Relaxed structures: Hf3Zr2TiN6

In Hf3Zr2TiN6, one N atom in 24 (site 2 of 3) was replaced by C, O or S. All runs used one cell of 48 atoms, in which the atoms and the lattice relaxed.

Hf3Zr2TiN6 (P-3m1), relaxed in r2SCAN:
{"group": "P-3m1", "cell": {"a": 3.184, "c": 15.624}, "sites": [["Hf", "1a", 0, 0, 0], ["Hf", "2d", "1/3", "2/3", 0.6585], ["N", "2c", 0, 0, 0.26], ["N", "2d", "1/3", "2/3", 0.4225], ["N", "2d", "1/3", "2/3", 0.9187], ["Ti", "1b", 0, 0, 0.5], ["Zr", "2d", "1/3", "2/3", 0.1704]]}

Hf3Zr2TiN6 (P-3m1), relaxed in PBEsol:
{"group": "P-3m1", "cell": {"a": 3.165, "c": 15.502}, "sites": [["Hf", "1a", 0, 0, 0], ["Hf", "2d", "1/3", "2/3", 0.3414], ["N", "2c", 0, 0, 0.2591], ["N", "2d", "1/3", "2/3", 0.0822], ["N", "2d", "1/3", "2/3", 0.5767], ["Ti", "1b", 0, 0, 0.5], ["Zr", "2d", "1/3", "2/3", 0.8296]]}

C substituting for N (site 2 of 3) in Hf3Zr2TiN6 (P-3m1), 1 in 24, relaxed in r2SCAN:
{"group": "P3m1", "cell": {"a": 6.38, "c": 15.62}, "sites": [["C", "1a", 0, 0, 0.0831], ["Hf", "1a", 0, 0, 0.3414], ["Hf", "1b", "1/3", "2/3", 0.6584], ["Hf", "1c", "2/3", "1/3", 0.9999], ["Hf", "3d", 0.0003, 0.5001, 0.3423], ["Hf", "3d", 0.1653, 0.3305, 0.0005], ["Hf", "3d", 0.3333, 0.1666, 0.6585], ["N", "1a", 0, 0, 0.5776], ["N", "1b", "1/3", "2/3", 0.4228], ["N", "1b", "1/3", "2/3", 0.9168], ["N", "1c", "2/3", "1/3", 0.261], ["N", "1c", "2/3", "1/3", 0.7398], ["N", "3d", 0, 0.5, 0.0815], ["N", "3d", 0.167, 0.3339, 0.7401], ["N", "3d", 0.167, 0.334, 0.2602], ["N", "3d", 0.3332, 0.1666, 0.4226], ["N", "3d", 0.3348, 0.1674, 0.9178], ["N", "3d", 0.5, 0.0001, 0.5776], ["Ti", "1c", "2/3", "1/3", 0.5002], ["Ti", "3d", 0.1665, 0.3329, 0.4999], ["Zr", "1a", 0, 0, 0.8291], ["Zr", "1b", "1/3", "2/3", 0.1706], ["Zr", "3d", 0.3314, 0.1657, 0.17], ["Zr", "3d", 0.5005, 0.0011, 0.8289]]}

C substituting for N (site 2 of 3) in Hf3Zr2TiN6 (P-3m1), 1 in 24, relaxed in PBEsol:
{"group": "P3m1", "cell": {"a": 6.341, "c": 15.503}, "sites": [["C", "1a", 0, 0, 0.0836], ["Hf", "1a", 0, 0, 0.3414], ["Hf", "1b", "1/3", "2/3", 0.6585], ["Hf", "1c", "2/3", "1/3", 0.9999], ["Hf", "3d", 0.0003, 0.5002, 0.3422], ["Hf", "3d", 0.1657, 0.3314, 0.0003], ["Hf", "3d", 0.3333, 0.1666, 0.6585], ["N", "1a", 0, 0, 0.5767], ["N", "1b", "1/3", "2/3", 0.4237], ["N", "1b", "1/3", "2/3", 0.9162], ["N", "1c", "2/3", "1/3", 0.2604], ["N", "1c", "2/3", "1/3", 0.7406], ["N", "3d", 0.0001, 0.5001, 0.0823], ["N", "3d", 0.1668, 0.3336, 0.7408], ["N", "3d", 0.1669, 0.3338, 0.2593], ["N", "3d", 0.3332, 0.1666, 0.4234], ["N", "3d", 0.3345, 0.1672, 0.9171], ["N", "3d", 0.5, 0.0001, 0.5768], ["Ti", "1c", "2/3", "1/3", 0.5002], ["Ti", "3d", 0.1666, 0.3332, 0.5], ["Zr", "1a", 0, 0, 0.8292], ["Zr", "1b", "1/3", "2/3", 0.1706], ["Zr", "3d", 0.3323, 0.1662, 0.1702], ["Zr", "3d", 0.5003, 0.0007, 0.8289]]}

O substituting for N (site 2 of 3) in Hf3Zr2TiN6 (P-3m1), 1 in 24, relaxed in r2SCAN:
{"group": "P3m1", "cell": {"a": 6.367, "c": 15.643}, "sites": [["Hf", "1a", 0, 0, 0.3419], ["Hf", "1b", "1/3", "2/3", 0.6583], ["Hf", "1c", "2/3", "1/3", 0.0001], ["Hf", "3d", 0.1712, 0.3425, 0.9974], ["Hf", "3d", 0.3333, 0.1666, 0.658], ["Hf", "3d", 0.5001, 0.0002, 0.3412], ["N", "1a", 0, 0, 0.5776], ["N", "1b", "1/3", "2/3", 0.4223], ["N", "1b", "1/3", "2/3", 0.9177], ["N", "1c", "2/3", "1/3", 0.2627], ["N", "1c", "2/3", "1/3", 0.74], ["N", "3d", 0.0016, 0.5008, 0.0804], ["N", "3d", 0.1655, 0.3311, 0.2598], ["N", "3d", 0.1665, 0.3331, 0.7398], ["N", "3d", 0.3315, 0.1657, 0.9194], ["N", "3d", 0.3331, 0.1665, 0.4225], ["N", "3d", 0.5, 0.0001, 0.5775], ["O", "1a", 0, 0, 0.0805], ["Ti", "1c", "2/3", "1/3", 0.5004], ["Ti", "3d", 0.1668, 0.3336, 0.5009], ["Zr", "1a", 0, 0, 0.8298], ["Zr", "1b", "1/3", "2/3", 0.1705], ["Zr", "3d", 0.0003, 0.5001, 0.8301], ["Zr", "3d", 0.3469, 0.1734, 0.1723]]}

O substituting for N (site 2 of 3) in Hf3Zr2TiN6 (P-3m1), 1 in 24, relaxed in PBEsol:
{"group": "P3m1", "cell": {"a": 6.328, "c": 15.521}, "sites": [["Hf", "1a", 0, 0, 0.3416], ["Hf", "1b", "1/3", "2/3", 0.6585], ["Hf", "1c", "2/3", "1/3", 0.0001], ["Hf", "3d", 0.171, 0.342, 0.9979], ["Hf", "3d", 0.3333, 0.1667, 0.6583], ["Hf", "3d", 0.5, 0, 0.3412], ["N", "1a", 0, 0, 0.5767], ["N", "1b", "1/3", "2/3", 0.4232], ["N", "1b", "1/3", "2/3", 0.9169], ["N", "1c", "2/3", "1/3", 0.2603], ["N", "1c", "2/3", "1/3", 0.741], ["N", "3d", 0, 0.5, 0.5767], ["N", "3d", 0.0003, 0.5002, 0.0819], ["N", "3d", 0.1661, 0.3321, 0.2589], ["N", "3d", 0.1665, 0.3331, 0.7408], ["N", "3d", 0.3317, 0.1659, 0.9184], ["N", "3d", 0.3332, 0.1666, 0.4233], ["O", "1a", 0, 0, 0.0813], ["Ti", "1c", "2/3", "1/3", 0.5003], ["Ti", "3d", 0.1666, 0.3331, 0.5005], ["Zr", "1a", 0, 0, 0.8298], ["Zr", "1b", "1/3", "2/3", 0.1702], ["Zr", "3d", 0.0003, 0.5001, 0.83], ["Zr", "3d", 0.3428, 0.1714, 0.172]]}

S substituting for N (site 2 of 3) in Hf3Zr2TiN6 (P-3m1), 1 in 24, relaxed in r2SCAN:
{"group": "P3m1", "cell": {"a": 6.407, "c": 15.76}, "sites": [["Hf", "1a", 0, 0, 0.3434], ["Hf", "1b", "1/3", "2/3", 0.6577], ["Hf", "1c", "2/3", "1/3", 0.0002], ["Hf", "3d", 0.0004, 0.5002, 0.3441], ["Hf", "3d", 0.1759, 0.3519, 0.9908], ["Hf", "3d", 0.333, 0.1665, 0.6567], ["N", "1a", 0, 0, 0.5775], ["N", "1b", "1/3", "2/3", 0.424], ["N", "1b", "1/3", "2/3", 0.9101], ["N", "1c", "2/3", "1/3", 0.2721], ["N", "1c", "2/3", "1/3", 0.7389], ["N", "3d", 0.003, 0.5015, 0.0788], ["N", "3d", 0.166, 0.3319, 0.7381], ["N", "3d", 0.1664, 0.3328, 0.2628], ["N", "3d", 0.3313, 0.1656, 0.4243], ["N", "3d", 0.3359, 0.1679, 0.9155], ["N", "3d", 0.5001, 0.0002, 0.5778], ["S", "1a", 0, 0, 0.0858], ["Ti", "1c", "2/3", "1/3", 0.5017], ["Ti", "3d", 0.168, 0.336, 0.5026], ["Zr", "1a", 0, 0, 0.8278], ["Zr", "1b", "1/3", "2/3", 0.1707], ["Zr", "3d", 0.0017, 0.5009, 0.8275], ["Zr", "3d", 0.3638, 0.1819, 0.1776]]}

S substituting for N (site 2 of 3) in Hf3Zr2TiN6 (P-3m1), 1 in 24, relaxed in PBEsol:
{"group": "P3m1", "cell": {"a": 6.367, "c": 15.632}, "sites": [["Hf", "1a", 0, 0, 0.3431], ["Hf", "1b", "1/3", "2/3", 0.6577], ["Hf", "1c", "2/3", "1/3", 0], ["Hf", "3d", 0.0007, 0.5003, 0.3441], ["Hf", "3d", 0.176, 0.3521, 0.9917], ["Hf", "3d", 0.3331, 0.1666, 0.657], ["N", "1a", 0, 0, 0.5768], ["N", "1b", "1/3", "2/3", 0.425], ["N", "1b", "1/3", "2/3", 0.909], ["N", "1c", "2/3", "1/3", 0.2692], ["N", "1c", "2/3", "1/3", 0.7394], ["N", "3d", 0.0017, 0.5008, 0.0809], ["N", "3d", 0.1662, 0.3324, 0.7392], ["N", "3d", 0.1669, 0.3338, 0.2617], ["N", "3d", 0.3316, 0.1658, 0.4249], ["N", "3d", 0.335, 0.1675, 0.915], ["N", "3d", 0.5, 0, 0.577], ["S", "1a", 0, 0, 0.0853], ["Ti", "1c", "2/3", "1/3", 0.5015], ["Ti", "3d", 0.1673, 0.3346, 0.5021], ["Zr", "1a", 0, 0, 0.8279], ["Zr", "1b", "1/3", "2/3", 0.1703], ["Zr", "3d", 0.3587, 0.1794, 0.1774], ["Zr", "3d", 0.5, 0.0001, 0.8274]]}
